Relaxed structures: CeRh2P2

In CeRh2P2, every Rh atom was replaced by Li, Ag or Ir. Each began in the structure of CeRh2P2, and the atoms and the lattice relaxed within its symmetry.

CeIr2P2 (P4/nmm), relaxed in PBEsol (VASP):
{"group": "P4/nmm", "origin": 2, "cell": {"a": 4.113, "c": 9.528}, "sites": [["Ce", "2c", 0.25, 0.25, 0.2574], ["Ir", "2a", 0.25, 0.75, 0], ["Ir", "2c", 0.25, 0.25, 0.6149], ["P", "2b", 0.25, 0.75, 0.5], ["P", "2c", 0.25, 0.25, 0.8599]]}

CeLi2P2 (P4/nmm), held on the lattice of CeRh2P2, spin-polarized, relaxed in PBEsol (VASP):
{"group": "P4/nmm", "origin": 2, "cell": {"a": 4.109, "c": 9.414}, "sites": [["Ce", "2c", 0.25, 0.25, 0.2681], ["Li", "2a", 0.25, 0.75, 0], ["Li", "2c", 0.25, 0.25, 0.614], ["P", "2b", 0.25, 0.75, 0.5], ["P", "2c", 0.25, 0.25, 0.8542]]}
